Relaxed structures: PdAg

In PdAg, every Ag atom was replaced by Cu or Zn. Each began in the structure of PdAg, and the atoms and the lattice relaxed within its symmetry.

PdAg (Pmmn), relaxed in r2SCAN (our DFT code):
{"group": "Pmmn", "origin": 2, "cell": {"a": 2.824, "b": 4.021, "c": 5.633}, "sites": [["Ag", "2a", 0.25, 0.25, 0.3708], ["Pd", "2a", 0.25, 0.25, 0.8781]]}

PdAg (Pmmn), relaxed in PBEsol (our DFT code):
{"group": "Pmmn", "origin": 2, "cell": {"a": 2.792, "b": 3.975, "c": 5.59}, "sites": [["Ag", "2a", 0.25, 0.25, 0.3716], ["Pd", "2a", 0.25, 0.25, 0.8791]]}

PdAg (Pmmn), relaxed in LDA (VASP):
{"group": "Pmmn", "origin": 2, "cell": {"a": 2.761, "b": 3.938, "c": 5.529}, "sites": [["Ag", "2a", 0.25, 0.25, 0.372], ["Pd", "2a", 0.25, 0.25, 0.8788]]}

PdAg (Pmmn), relaxed in MS1 (VASP):
{"group": "Pmmn", "origin": 2, "cell": {"a": 2.8, "b": 4.001, "c": 5.621}, "sites": [["Ag", "2a", 0.25, 0.25, 0.3714], ["Pd", "2a", 0.25, 0.25, 0.8799]]}

PdAg (Pmmn), relaxed in HSE06 (our DFT code):
{"group": "Pmmn", "origin": 2, "cell": {"a": 2.851, "b": 4.027, "c": 5.649}, "sites": [["Ag", "2a", 0.25, 0.25, 0.3695], ["Pd", "2a", 0.25, 0.25, 0.8767]]}

PdAg (Pmmn), relaxed in rev-vdW-DF2 (CP2K):
{"group": "Pmmn", "origin": 2, "cell": {"a": 2.837, "b": 4.039, "c": 5.683}, "sites": [["Ag", "2a", 0.25, 0.25, 0.3708], ["Pd", "2a", 0.25, 0.25, 0.8796]]}

PdCu (Pmmn), relaxed in r2SCAN (our DFT code):
{"group": "Pmmn", "origin": 2, "cell": {"a": 2.708, "b": 3.706, "c": 5.31}, "sites": [["Cu", "2a", 0.25, 0.25, 0.3788], ["Pd", "2a", 0.25, 0.25, 0.8588]]}

PdCu (Pmmn), relaxed in PBEsol (our DFT code):
{"group": "Pmmn", "origin": 2, "cell": {"a": 2.685, "b": 3.694, "c": 5.272}, "sites": [["Cu", "2a", 0.25, 0.25, 0.3786], ["Pd", "2a", 0.25, 0.25, 0.8606]]}

PdCu (Pmmn), relaxed in LDA (VASP):
{"group": "Pmmn", "origin": 2, "cell": {"a": 2.661, "b": 3.659, "c": 5.224}, "sites": [["Cu", "2a", 0.25, 0.25, 0.3787], ["Pd", "2a", 0.25, 0.25, 0.8602]]}

PdCu (Pmmn), relaxed in MS1 (VASP):
{"group": "Pmmn", "origin": 2, "cell": {"a": 2.678, "b": 3.715, "c": 5.262}, "sites": [["Cu", "2a", 0.25, 0.25, 0.3764], ["Pd", "2a", 0.25, 0.25, 0.8599]]}

PdCu (Pmmn), relaxed in HSE06 (our DFT code):
{"group": "Pmmn", "origin": 2, "cell": {"a": 2.746, "b": 3.733, "c": 5.313}, "sites": [["Cu", "2a", 0.25, 0.25, 0.3758], ["Pd", "2a", 0.25, 0.25, 0.8589]]}

PdZn (Pmmn), relaxed in r2SCAN (our DFT code):
{"group": "Pmmn", "origin": 2, "cell": {"a": 2.82, "b": 3.825, "c": 5.309}, "sites": [["Pd", "2a", 0.25, 0.25, 0.8452], ["Zn", "2a", 0.25, 0.25, 0.3537]]}

PdZn (Pmmn), relaxed in LDA (VASP):
{"group": "Pmmn", "origin": 2, "cell": {"a": 2.766, "b": 3.772, "c": 5.238}, "sites": [["Pd", "2a", 0.25, 0.25, 0.8479], ["Zn", "2a", 0.25, 0.25, 0.3557]]}

PdZn (Pmmn), relaxed in HSE06 (our DFT code):
{"group": "Pmmn", "origin": 2, "cell": {"a": 2.85, "b": 3.911, "c": 5.26}, "sites": [["Pd", "2a", 0.25, 0.25, 0.8413], ["Zn", "2a", 0.25, 0.25, 0.345]]}

PdZn (Pmmn), relaxed in rev-vdW-DF2 (CP2K):
{"group": "Pmmn", "origin": 2, "cell": {"a": 2.841, "b": 3.868, "c": 5.342}, "sites": [["Pd", "2a", 0.25, 0.25, 0.8463], ["Zn", "2a", 0.25, 0.25, 0.3525]]}

PdCu (Pmmn), held on the lattice of PdAg, relaxed in r2SCAN (our DFT code):
{"group": "Pmmn", "origin": 2, "cell": {"a": 2.824, "b": 4.021, "c": 5.633}, "sites": [["Cu", "2a", 0.25, 0.25, 0.3729], ["Pd", "2a", 0.25, 0.25, 0.8556]]}

PdCu (Pmmn), held on the lattice of PdAg, relaxed in PBEsol (our DFT code):
{"group": "Pmmn", "origin": 2, "cell": {"a": 2.792, "b": 3.975, "c": 5.59}, "sites": [["Cu", "2a", 0.25, 0.25, 0.3738], ["Pd", "2a", 0.25, 0.25, 0.8599]]}

PdCu (Pmmn), held on the lattice of PdAg, relaxed in LDA (VASP):
{"group": "Pmmn", "origin": 2, "cell": {"a": 2.761, "b": 3.938, "c": 5.529}, "sites": [["Cu", "2a", 0.25, 0.25, 0.3735], ["Pd", "2a", 0.25, 0.25, 0.8596]]}

PdCu (Pmmn), held on the lattice of PdAg, relaxed in MS1 (VASP):
{"group": "Pmmn", "origin": 2, "cell": {"a": 2.8, "b": 4.001, "c": 5.621}, "sites": [["Cu", "2a", 0.25, 0.25, 0.3698], ["Pd", "2a", 0.25, 0.25, 0.8584]]}

PdCu (Pmmn), held on the lattice of PdAg, relaxed in HSE06 (our DFT code):
{"group": "Pmmn", "origin": 2, "cell": {"a": 2.851, "b": 4.027, "c": 5.648}, "sites": [["Cu", "2a", 0.25, 0.25, 0.3686], ["Pd", "2a", 0.25, 0.25, 0.8572]]}
